Relaxed structures: MgB2

In MgB2, one Mg atom in 8 was replaced by Co, Ni or Mo. All runs used one cell of 24 atoms, in which the atoms and the lattice relaxed.

Co substituting for Mg in MgB2 (P6/mmm), 1 in 8, relaxed in r2SCAN (our DFT code):
{"group": "P6/mmm", "cell": {"a": 6.094, "c": 6.845}, "sites": [["B", "4h", "1/3", "2/3", 0.2416], ["B", "12o", 0.1642, 0.3284, 0.2435], ["Co", "1a", 0, 0, 0], ["Mg", "1b", 0, 0, 0.5], ["Mg", "3f", 0, 0.5, 0], ["Mg", "3g", 0, 0.5, 0.5]]}

Co substituting for Mg in MgB2 (P6/mmm), 1 in 8, relaxed in PBEsol (our DFT code):
{"group": "P6/mmm", "cell": {"a": 6.085, "c": 6.805}, "sites": [["B", "4h", "1/3", "2/3", 0.2409], ["B", "12o", 0.1642, 0.3284, 0.2426], ["Co", "1a", 0, 0, 0], ["Mg", "1b", 0, 0, 0.5], ["Mg", "3f", 0, 0.5, 0], ["Mg", "3g", 0, 0.5, 0.5]]}

Co substituting for Mg in MgB2 (P6/mmm), 1 in 8, relaxed in OFR2 (VASP):
{"group": "P6/mmm", "cell": {"a": 6.105, "c": 6.821}, "sites": [["B", "4h", "1/3", "2/3", 0.2412], ["B", "12o", 0.1642, 0.3284, 0.2434], ["Co", "1a", 0, 0, 0], ["Mg", "1b", 0, 0, 0.5], ["Mg", "3f", 0, 0.5, 0], ["Mg", "3g", 0, 0.5, 0.5]]}

Ni substituting for Mg in MgB2 (P6/mmm), 1 in 8, relaxed in r2SCAN (our DFT code):
{"group": "P6/mmm", "cell": {"a": 6.099, "c": 6.899}, "sites": [["B", "4h", "1/3", "2/3", 0.2419], ["B", "12o", 0.165, 0.3301, 0.2462], ["Mg", "1b", 0, 0, 0.5], ["Mg", "3f", 0, 0.5, 0], ["Mg", "3g", 0, 0.5, 0.5], ["Ni", "1a", 0, 0, 0]]}

Ni substituting for Mg in MgB2 (P6/mmm), 1 in 8, relaxed in PBEsol (our DFT code):
{"group": "P6/mmm", "cell": {"a": 6.089, "c": 6.86}, "sites": [["B", "4h", "1/3", "2/3", 0.2413], ["B", "12o", 0.165, 0.33, 0.2455], ["Mg", "1b", 0, 0, 0.5], ["Mg", "3f", 0, 0.5, 0], ["Mg", "3g", 0, 0.5, 0.5], ["Ni", "1a", 0, 0, 0]]}

Ni substituting for Mg in MgB2 (P6/mmm), 1 in 8, relaxed in OFR2 (VASP):
{"group": "P6/mmm", "cell": {"a": 6.109, "c": 6.881}, "sites": [["B", "4h", "1/3", "2/3", 0.2414], ["B", "12o", 0.165, 0.3301, 0.2459], ["Mg", "1b", 0, 0, 0.5], ["Mg", "3f", 0, 0.5, 0], ["Mg", "3g", 0, 0.5, 0.5], ["Ni", "1a", 0, 0, 0]]}

Mo substituting for Mg in MgB2 (P6/mmm), 1 in 8, relaxed in r2SCAN (our DFT code):
{"group": "P6/mmm", "cell": {"a": 6.116, "c": 6.917}, "sites": [["B", "4h", "1/3", "2/3", 0.245], ["B", "12o", 0.1662, 0.3324, 0.2442], ["Mg", "1b", 0, 0, 0.5], ["Mg", "3f", 0, 0.5, 0], ["Mg", "3g", 0, 0.5, 0.5], ["Mo", "1a", 0, 0, 0]]}

Mo substituting for Mg in MgB2 (P6/mmm), 1 in 8, relaxed in PBEsol (our DFT code):
{"group": "P6/mmm", "cell": {"a": 6.108, "c": 6.874}, "sites": [["B", "4h", "1/3", "2/3", 0.2447], ["B", "12o", 0.166, 0.332, 0.2433], ["Mg", "1b", 0, 0, 0.5], ["Mg", "3f", 0, 0.5, 0], ["Mg", "3g", 0, 0.5, 0.5], ["Mo", "1a", 0, 0, 0]]}

Mo substituting for Mg in MgB2 (P6/mmm), 1 in 8, relaxed in OFR2 (VASP):
{"group": "P6/mmm", "cell": {"a": 6.126, "c": 6.889}, "sites": [["B", "4h", "1/3", "2/3", 0.2449], ["B", "12o", 0.1661, 0.3323, 0.2443], ["Mg", "1b", 0, 0, 0.5], ["Mg", "3f", 0, 0.5, 0], ["Mg", "3g", 0, 0.5, 0.5], ["Mo", "1a", 0, 0, 0]]}
